Relaxed structures: Ta3W3B4

One point defect at a time was put into Ta3W3B4: B vacancy (site 2 of 3); B vacancy (site 3 of 3). The perfect cell has 30 atoms. Its lattice was held, and the atoms relaxed.

Ta3W3B4 (C2), relaxed in r2SCAN:
{"group": "C2", "cell": {"a": 8.606, "b": 8.551, "c": 3.255, "beta": 90.0}, "sites": [["B", "2b", 0, 0.5598, 0.5], ["B", "2b", 0, 0.7873, 0.5], ["B", "4c", 0.1107, 0.1765, 0.5001], ["Ta", "2a", 0, 0.9999, 0], ["Ta", "4c", 0.1769, 0.674, 0.9998], ["W", "2a", 0, 0.3499, 0], ["W", "4c", 0.2489, 0.4238, 0.5]]}

Ta3W3B4 (C2), relaxed in PBEsol:
{"group": "C2", "cell": {"a": 8.573, "b": 8.52, "c": 3.241, "beta": 90.0}, "sites": [["B", "2b", 0, 0.2125, 0.5], ["B", "2b", 0, 0.4404, 0.5], ["B", "4c", 0.1111, 0.8235, 0.4999], ["Ta", "2a", 0, 0, 0], ["Ta", "4c", 0.1768, 0.326, 0.0002], ["W", "2a", 0, 0.6501, 0], ["W", "4c", 0.2489, 0.5762, 0.5]]}

A neutral B vacancy (site 2 of 3) in Ta3W3B4 (C2), 30-atom cell, relaxed in r2SCAN:
{"group": "C2", "cell": {"a": 10.791, "b": 8.551, "c": 9.201, "beta": 122.18}, "sites": [["B", "2a", 0, 0.9609, 0], ["B", "4c", 0.0374, 0.345, 0.9262], ["B", "4c", 0.1298, 0.8428, 0.7409], ["B", "4c", 0.1668, 0.4533, 0.6662], ["B", "4c", 0.1717, 0.2264, 0.6711], ["B", "4c", 0.2034, 0.8437, 0.5921], ["Ta", "2b", 0, 0.6656, 0.5], ["Ta", "4c", 0.0583, 0.339, 0.3827], ["Ta", "4c", 0.1061, 0.8411, 0.2828], ["Ta", "4c", 0.1662, 0.1661, 0.1666], ["Ta", "4c", 0.2236, 0.8406, 0.0474], ["W", "2b", 0, 0.0166, 0.5], ["W", "4c", 0.0839, 0.5898, 0.8343], ["W", "4c", 0.0846, 0.0915, 0.8331], ["W", "4c", 0.1659, 0.5141, 0.1667], ["W", "4c", 0.2499, 0.0901, 0.5006]]}

A neutral B vacancy (site 2 of 3) in Ta3W3B4 (C2), 30-atom cell, relaxed in PBEsol:
{"group": "C2", "cell": {"a": 10.748, "b": 8.52, "c": 9.165, "beta": 122.19}, "sites": [["B", "2a", 0, 0.961, 0], ["B", "4c", 0.0376, 0.3449, 0.926], ["B", "4c", 0.1296, 0.8429, 0.7412], ["B", "4c", 0.167, 0.4533, 0.6663], ["B", "4c", 0.1715, 0.2262, 0.6708], ["B", "4c", 0.2035, 0.8437, 0.5919], ["Ta", "2b", 0, 0.6654, 0.5], ["Ta", "4c", 0.0583, 0.339, 0.3827], ["Ta", "4c", 0.1061, 0.841, 0.2826], ["Ta", "4c", 0.1663, 0.1661, 0.1666], ["Ta", "4c", 0.2234, 0.8406, 0.0476], ["W", "2b", 0, 0.0167, 0.5], ["W", "4c", 0.084, 0.5897, 0.8342], ["W", "4c", 0.0847, 0.0915, 0.8332], ["W", "4c", 0.1658, 0.5145, 0.1665], ["W", "4c", 0.25, 0.59, 0.4994]]}

A neutral B vacancy (site 3 of 3) in Ta3W3B4 (C2), 30-atom cell, relaxed in r2SCAN:
29
Lattice="3.255 -4.3032 4.2755 -3.255 4.3032 4.2755 -6.5099 -4.3032 4.2755" pbc="T T T"
B -1.624 -0.015 1.821
Ta -3.27 -1.512 2.789
Ta 0.005 -1.533 2.784
B -1.627 -0.013 3.756
Ta -6.483 -4.297 4.27
Ta -3.281 -4.291 4.269
Ta 0 -4.295 4.275
W -1.632 -2.137 4.928
W -1.622 2.133 4.922
W -4.886 -2.125 4.952
W -3.253 0.009 5.566
B -4.879 -4.299 6.094
B -1.635 -4.31 6.085
B -8.136 -0.988 7.027
B -1.625 -0.949 7.041
B -4.925 0.961 7.04
B -1.582 0.953 7.04
Ta -3.25 -5.818 7.062
Ta -6.507 -2.789 7.066
Ta -3.255 -2.775 7.067
Ta 0 -2.786 7.062
B -4.885 -0.936 7.05
B -4.878 -4.304 8.048
B -1.633 -4.309 8.05
W -4.877 -6.456 9.201
W -4.888 -2.156 9.2
W -1.628 -2.153 9.198
W -6.494 -4.312 9.831
W -3.271 -4.305 9.841

A neutral B vacancy (site 3 of 3) in Ta3W3B4 (C2), 30-atom cell, relaxed in PBEsol:
29
Lattice="3.2414 -4.2865 4.26 -3.2414 4.2865 4.26 -6.4828 -4.2865 4.26" pbc="T T T"
B -1.617 -0.015 1.813
Ta -3.257 -1.508 2.778
Ta 0.005 -1.527 2.774
B -1.619 -0.012 3.745
Ta -6.455 -4.28 4.254
Ta -3.267 -4.274 4.253
Ta 0 -4.278 4.26
W -4.866 -2.118 4.934
W -1.626 -2.129 4.909
W -1.614 2.125 4.904
W -3.24 0.01 5.545
B -4.858 -4.283 6.069
B -1.629 -4.293 6.063
Ta -3.236 -5.797 7.037
Ta -6.479 -2.778 7.04
Ta -3.242 -2.764 7.041
Ta 0 -2.775 7.036
B -8.102 -0.987 7.002
B -4.866 -0.934 7.025
B -1.617 -0.948 7.015
B -4.903 0.96 7.014
B -1.577 0.951 7.014
B -4.857 -4.288 8.021
B -1.627 -4.292 8.022
W -4.856 -6.432 9.167
W -4.868 -2.146 9.165
W -1.622 -2.144 9.165
W -6.464 -4.294 9.797
W -3.26 -4.287 9.806
